Relaxed structures: NbN

Biaxial strain was applied to NbN in the (10-10) plane. Positive strain is tensile. The atoms and the rest of the lattice relaxed, so that the only stress is the imposed one.

NbN (P-6m2), -2.4% biaxial strain in the (10-10) plane, relaxed in PBEsol (VASP):
{"group": "Amm2", "cell": {"a": 2.787, "b": 2.863, "c": 5.158}, "sites": [["N", "2a", 0, 0, 0.3346], ["Nb", "2b", 0.5, 0, 0.6654]]}

NbN (P-6m2), -1.2% biaxial strain in the (10-10) plane, relaxed in PBEsol (VASP):
{"group": "Amm2", "cell": {"a": 2.821, "b": 2.898, "c": 5.12}, "sites": [["N", "2a", 0, 0, 0.3339], ["Nb", "2b", 0.5, 0, 0.6661]]}

NbN (P-6m2), +1.2% biaxial strain in the (10-10) plane, relaxed in PBEsol (VASP):
{"group": "Amm2", "cell": {"a": 2.89, "b": 2.969, "c": 5.044}, "sites": [["N", "2a", 0, 0, 0.6672], ["Nb", "2b", 0.5, 0, 0.3328]]}

NbN (P-6m2), +2.4% biaxial strain in the (10-10) plane, relaxed in PBEsol (VASP):
{"group": "Amm2", "cell": {"a": 2.924, "b": 3.004, "c": 5.011}, "sites": [["N", "2a", 0, 0, 0.6673], ["Nb", "2b", 0.5, 0, 0.3327]]}

NbN (P-6m2), +2.4% biaxial strain in the (10-10) plane, other dimensions held, relaxed in PBEsol (VASP):
{"group": "Amm2", "cell": {"a": 2.924, "b": 3.004, "c": 5.081}, "sites": [["N", "2a", 0, 0, 0.667], ["Nb", "2b", 0.5, 0, 0.333]]}
